Relaxed structures: Ca4Bi6O13

One point defect at a time was put into Ca4Bi6O13: O vacancy (site 1 of 5); Li interstitial. The perfect cell has 46 atoms. Its lattice was held, and the atoms relaxed.

Ca4Bi6O13 (Amm2), relaxed in r2SCAN:
{"group": "Amm2", "cell": {"a": 7.225, "b": 17.476, "c": 5.936}, "sites": [["Bi", "4c", 0.2278, 0, 0.1453], ["Bi", "4d", 0, 0.1136, 0.658], ["Bi", "4e", 0.5, 0.1118, 0.6663], ["Ca", "8f", 0.2531, 0.2147, 0.2159], ["O", "2b", 0.5, 0, 0.0474], ["O", "4d", 0, 0.2203, 0.5098], ["O", "4e", 0.5, 0.217, 0.5004], ["O", "8f", 0.2333, 0.0895, 0.3757], ["O", "8f", 0.2565, 0.1536, 0.86]]}

Ca4Bi6O13 (Amm2), relaxed in PBEsol:
{"group": "Amm2", "cell": {"a": 7.177, "b": 17.323, "c": 5.916}, "sites": [["Bi", "4c", 0.2285, 0, 0.1412], ["Bi", "4d", 0, 0.1123, 0.66], ["Bi", "4e", 0.5, 0.1107, 0.6634], ["Ca", "8f", 0.2526, 0.2152, 0.2177], ["O", "2b", 0.5, 0, 0.0245], ["O", "4d", 0, 0.2202, 0.5087], ["O", "4e", 0.5, 0.2192, 0.5045], ["O", "8f", 0.2407, 0.0897, 0.3762], ["O", "8f", 0.2521, 0.152, 0.8644]]}

Ca4Bi6O13 (Amm2), relaxed in r2SCAN+D3(BJ):
{"group": "Amm2", "cell": {"a": 7.2, "b": 17.307, "c": 5.905}, "sites": [["Bi", "4c", 0.2731, 0, 0.7099], ["Bi", "4d", 0, 0.1104, 0.2343], ["Bi", "4e", 0.5, 0.1124, 0.227], ["Ca", "8f", 0.2468, 0.215, 0.7857], ["O", "2a", 0, 0, 0.6137], ["O", "4d", 0, 0.2172, 0.0705], ["O", "4e", 0.5, 0.2204, 0.0801], ["O", "8f", 0.2433, 0.1521, 0.4311], ["O", "8f", 0.2668, 0.0894, 0.9444]]}

A neutral O vacancy (site 1 of 5) in Ca4Bi6O13 (Amm2), 46-atom cell, relaxed in r2SCAN:
45
Lattice="2.9728 0 8.7364 -5.936 7.2253 0.0033 -5.936 -7.2253 0.0033" pbc="T T T"
Ca -5.932 -5.437 0.011
Ca -5.934 -1.801 0.022
Ca -5.934 1.801 0.022
Ca -5.932 5.437 0.011
O -8.038 -1.763 1.084
O -2.119 -1.748 1.077
O -2.119 1.748 1.077
O -8.038 1.763 1.084
Bi -3.305 -3.607 1.795
Bi -9.179 0 1.813
Bi -3.293 0 1.805
Bi -3.305 3.607 1.795
O -4.986 -5.307 2.19
O -4.962 -1.904 2.207
O -4.962 1.904 2.207
O -4.986 5.307 2.19
Bi -6.336 -2.001 3.773
Bi -0.402 -1.626 3.762
O -6.893 0 3.767
Bi -0.402 1.626 3.762
Bi -6.336 2.001 3.773
O -4.983 -5.301 5.339
O -4.962 -1.899 5.337
O -4.962 1.899 5.337
O -4.983 5.301 5.339
Bi -3.303 -3.605 5.739
Bi -9.177 0 5.725
Bi -3.29 0 5.733
Bi -3.303 3.605 5.739
O -8.036 -1.766 6.449
O -8.036 1.766 6.449
O -2.113 -1.744 6.463
O -2.113 1.744 6.463
Ca -5.934 -1.791 7.524
Ca 0.013 -1.799 7.515
Ca -5.934 1.791 7.524
Ca 0.013 1.799 7.515
O -4.181 -3.613 7.609
O -4.256 0 7.554
O 1.704 0 7.558
O -4.181 3.613 7.609
O -1.213 -3.61 8.663
O -7.195 0 8.708
O -1.293 0 8.725
O -1.213 3.61 8.663

A neutral O vacancy (site 1 of 5) in Ca4Bi6O13 (Amm2), 46-atom cell, relaxed in PBEsol:
45
Lattice="2.963 0 8.6601 -5.9164 7.1768 0.0033 -5.9164 -7.1768 0.0033" pbc="T T T"
Ca -5.902 -5.398 0.004
Ca -5.907 -1.793 0.013
Ca -5.907 1.793 0.013
Ca -5.902 5.398 0.004
O -7.99 -1.795 1.101
O -2.085 -1.771 1.103
O -7.99 1.795 1.101
O -2.085 1.771 1.103
Bi -3.282 -3.587 1.803
Bi -9.178 0 1.819
Bi -3.301 0 1.814
Bi -3.282 3.587 1.803
O -4.966 -5.345 2.169
O -4.95 -1.823 2.183
O -4.95 1.823 2.183
O -4.966 5.345 2.169
Bi -6.343 -1.979 3.74
Bi -0.445 -1.614 3.73
O -7.019 0 3.734
Bi -0.445 1.614 3.73
Bi -6.343 1.979 3.74
O -4.963 -5.34 5.297
O -4.949 -1.818 5.294
O -4.949 1.818 5.294
O -4.963 5.34 5.297
Bi -3.28 -3.585 5.666
Bi -9.176 0 5.653
Bi -3.298 0 5.658
Bi -3.28 3.585 5.666
O -7.988 -1.799 6.364
O -2.08 -1.767 6.372
O -7.988 1.799 6.364
O -2.08 1.767 6.372
O -4.181 -3.588 7.538
Ca -5.907 -1.783 7.465
Ca 0.023 -1.789 7.458
O -4.209 0 7.521
O 1.729 0 7.536
Ca -5.907 1.783 7.465
Ca 0.023 1.789 7.458
O -4.181 3.588 7.538
O -1.222 -3.582 8.592
O -7.14 0 8.588
O -1.257 0 8.615
O -1.222 3.582 8.592

A neutral O vacancy (site 1 of 5) in Ca4Bi6O13 (Amm2), 46-atom cell, relaxed in r2SCAN+D3(BJ):
45
Lattice="2.9573 0 8.6521 -5.9051 7.1996 0.0033 -5.9051 -7.1996 0.0033" pbc="T T T"
Ca -5.896 -5.417 0.006
Ca -5.899 -1.794 0.018
Ca -5.899 1.794 0.018
Ca -5.896 5.417 0.006
O -7.985 -1.756 1.099
O -2.096 -1.74 1.088
O -2.096 1.74 1.088
O -7.985 1.756 1.099
Bi -3.288 -3.595 1.799
Bi -9.137 0 1.821
Bi -3.281 0 1.811
Bi -3.288 3.595 1.799
O -4.964 -5.284 2.173
O -4.939 -1.895 2.188
O -4.939 1.895 2.188
O -4.964 5.284 2.173
Bi -6.329 -2.002 3.737
Bi -0.43 -1.623 3.726
O -6.88 0 3.73
Bi -0.43 1.623 3.726
Bi -6.329 2.002 3.737
O -4.96 -5.277 5.284
O -4.939 -1.888 5.284
O -4.939 1.888 5.284
O -4.96 5.277 5.284
Bi -9.135 0 5.644
Bi -3.285 -3.592 5.662
Bi -3.279 0 5.655
Bi -3.285 3.592 5.662
O -7.983 -1.76 6.36
O -2.09 -1.737 6.379
O -2.09 1.737 6.379
O -7.983 1.76 6.36
Ca 0.017 -1.792 7.446
Ca 0.017 1.792 7.446
O -4.153 -3.599 7.538
Ca -5.899 -1.784 7.456
O -4.227 0 7.485
O 1.701 0 7.486
Ca -5.899 1.784 7.456
O -4.153 3.599 7.538
O -1.2 -3.597 8.577
O -7.151 0 8.621
O -1.28 0 8.638
O -1.2 3.597 8.577

A neutral Li interstitial in Ca4Bi6O13 (Amm2), 46-atom cell, relaxed in r2SCAN:
47
Lattice="2.9728 0 8.7364 -5.936 7.2253 0.0033 -5.936 -7.2253 0.0033" pbc="T T T"
O -2.095 -1.809 1.047
O -2.095 1.892 1.047
O -8.011 -1.829 1.076
O -8.011 1.912 1.076
Bi -3.287 -3.554 1.782
Bi -9.212 0.042 1.767
Bi -3.258 0.042 1.771
Bi -3.287 3.638 1.782
O -4.955 -5.428 2.148
O -4.945 -1.719 2.128
O -4.945 1.802 2.128
O -4.955 5.511 2.148
Bi -6.351 -1.968 3.629
Bi -6.351 2.052 3.629
Bi -0.385 -1.906 3.714
O -7.023 0.042 3.734
O -1.092 0.042 3.686
Bi -0.385 1.99 3.714
O -4.988 -5.487 5.323
O -5.151 -1.513 5.325
O -5.151 1.597 5.325
O -4.988 5.571 5.323
Li -6.283 0.042 5.496
Bi -3.248 -3.6 5.72
Bi -9.368 0.042 5.651
Bi -3.269 0.042 5.697
Bi -3.248 3.683 5.72
O -8.022 -1.829 6.398
O -2.11 -1.839 6.417
O -8.022 1.912 6.398
O -2.11 1.922 6.417
O -4.24 -3.588 7.529
Ca 0.004 -1.744 7.499
Ca 0.004 1.828 7.499
O -4.24 3.672 7.529
Ca -5.906 -1.852 7.568
O -4.172 0.042 7.589
O 1.742 0.042 7.583
Ca -5.906 1.935 7.568
O -7.119 0.042 8.595
O -1.204 0.042 8.611
Ca -2.952 -5.4 8.713
O -1.259 -3.569 8.678
Ca -2.941 -1.744 8.708
Ca -2.941 1.827 8.708
O -1.259 3.652 8.678
Ca -2.952 5.483 8.713

A neutral Li interstitial in Ca4Bi6O13 (Amm2), 46-atom cell, relaxed in PBEsol:
47
Lattice="2.963 0 8.6601 -5.9164 7.1768 0.0033 -5.9164 -7.1768 0.0033" pbc="T T T"
O -7.958 -1.802 1.095
O -2.066 -1.785 1.064
O -7.958 1.885 1.095
O -2.066 1.868 1.064
Bi -3.293 -3.531 1.791
Bi -9.177 0.041 1.773
Bi -3.244 0.041 1.777
Bi -3.293 3.614 1.791
O -4.939 -5.364 2.126
O -4.93 -1.736 2.105
O -4.93 1.819 2.105
O -4.939 5.447 2.126
Bi -6.372 -1.972 3.59
Bi -6.372 2.055 3.59
Bi -0.42 -1.913 3.682
O -7.052 0.041 3.724
O -1.144 0.041 3.68
Bi -0.42 1.996 3.682
O -4.97 -5.385 5.279
O -5.126 -1.553 5.275
O -5.126 1.636 5.275
O -4.97 5.468 5.279
Li -6.244 0.041 5.466
Bi -3.267 -3.573 5.643
Bi -9.315 0.041 5.585
Bi -3.24 0.041 5.623
Bi -3.267 3.656 5.643
O -7.986 -1.784 6.311
O -2.079 -1.81 6.334
O -7.986 1.867 6.311
O -2.079 1.893 6.334
Ca 0.012 -1.731 7.439
Ca 0.012 1.813 7.439
O -4.209 -3.56 7.489
Ca -5.876 -1.838 7.511
O -4.168 0.041 7.523
O 1.731 0.041 7.524
Ca -5.876 1.921 7.511
O -4.209 3.643 7.489
O -7.096 0.041 8.509
O -1.204 0.041 8.527
Ca -2.936 -5.364 8.628
O -1.241 -3.546 8.579
Ca -2.922 -1.73 8.62
Ca -2.922 1.813 8.62
O -1.241 3.629 8.579
Ca -2.936 5.447 8.628

A neutral Li interstitial in Ca4Bi6O13 (Amm2), 46-atom cell, relaxed in r2SCAN+D3(BJ):
47
Lattice="2.9573 0 8.6521 -5.9051 7.1996 0.0033 -5.9051 -7.1996 0.0033" pbc="T T T"
O -7.958 -1.811 1.087
O -2.074 -1.792 1.059
O -7.958 1.894 1.087
O -2.074 1.875 1.059
Bi -3.279 -3.541 1.787
Bi -9.164 0.042 1.773
Bi -3.242 0.042 1.78
Bi -3.279 3.624 1.787
O -4.93 -5.387 2.13
O -4.922 -1.732 2.112
O -4.922 1.815 2.112
O -4.93 5.47 2.13
Bi -6.347 -1.971 3.595
O -1.084 0.042 3.65
Bi -6.347 2.054 3.595
Bi -0.411 -1.914 3.679
O -6.995 0.042 3.701
Bi -0.411 1.997 3.679
O -4.964 -5.443 5.27
O -5.121 -1.522 5.271
O -5.121 1.605 5.271
O -4.964 5.526 5.27
Li -6.25 0.042 5.458
Bi -3.242 -3.587 5.642
Bi -9.32 0.042 5.571
Bi -3.248 0.042 5.616
Bi -3.242 3.67 5.642
O -7.973 -1.81 6.31
O -2.087 -1.827 6.332
O -7.973 1.893 6.31
O -2.087 1.91 6.332
Ca 0.007 -1.737 7.432
Ca 0.007 1.82 7.432
O -4.206 -3.574 7.464
Ca -5.87 -1.844 7.499
O -4.151 0.042 7.509
O 1.734 0.042 7.504
Ca -5.87 1.927 7.499
O -4.206 3.657 7.464
O -7.081 0.042 8.512
O -1.2 0.042 8.533
Ca -2.933 -5.382 8.623
O -1.242 -3.555 8.587
Ca -2.922 -1.736 8.619
Ca -2.922 1.819 8.619
O -1.242 3.638 8.587
Ca -2.933 5.465 8.623
